Orthorhombic NbZr3CN3 from first principles

NbZr3CN3 was modelled from HfZr3CN3 (Pmm2; itself made from ZrN by substitution) by replacing Hf by Nb.

How was it computed?
Structure relaxed by PBEsol in our DFT code. Relaxed separately: the hybrid HSE06 (our DFT code).

Computing times, on virtual CPUs of a shared AMD EPYC server
Method | k-points | One run
PBEsol (our DFT code) | 11×8×6 | 65 s on 1 CPU
r2SCAN (our DFT code) | 11×8×6 | 1.8 min on 1 CPU
MS1 (VASP) | 11×8×6 | not given
HSE06 (our DFT code) | 9×7×5 | 1.6 min on 4 CPUs
HSE03 (our DFT code) | 9×7×5 | 1.7 min on 4 CPUs
One run is the wall time to compute the 8-atom cell from scratch, at fixed geometry with those k-points, plus any analysis of its bands, orbitals and charges, which differs between methods.

The formation energy's elemental references include diamond-cubic C. The resistivity is only the part that phonons cause in a perfect, ordered crystal, by the Boltzmann equation with harmonic phonons and no thermal expansion. In tests, half of 74 compounds measured 1.1 to 2 times r2SCAN's value, or 1.2 to 2.1 times PBEsol's, in part from their defects. A quarter measured more, carbides often several times as much, and a few about a third less than was computed. The mean over directions is the inverse of the mean conductivity, and is near a polycrystal's value. HSE06 tends to make a metal's bands too wide and its moments too large, so a GGA is often nearer to measurement.

Where are the atoms?
{"space_group": "Pmm2 (No. 25)", "abc_angstrom": [3.204, 4.536, 6.416], "angles": [90, 90, 90], "sites": [["C", "1a", 0, 0, 0.9948], ["N", "1d", 0.5, 0.5, 0.253], ["N", "1a", 0, 0, 0.5027], ["N", "1d", 0.5, 0.5, 0.7479], ["Zr", "1b", 0, 0.5, 0.5039], ["Zr", "1b", 0, 0.5, 0.9946], ["Zr", "1c", 0.5, 0, 0.2456], ["Nb", "1c", 0.5, 0, 0.7576]]}

What does the calculation predict?
Property | PBEsol | HSE06
Formation energy (eV/atom) | −1.556 | −1.517
Volume per atom (Å³) | 11.66 | 11.73
Resistivity from phonons at 300 K (mean over directions), in μΩ cm | 25.0 | n/a
Bulk modulus (GPa) | 274 | n/a

It has no band gap in PBEsol, and the states at the Fermi level are mainly Zr d and Nb d. It has none in HSE06 or HSE03 either.

What is known of its stability?
At 0 K, PBEsol finds no imaginary vibration in a supercell of 192 atoms, though r2SCAN in our DFT code finds an imaginary vibration in a supercell of 192 atoms, which may only come from too few k-points.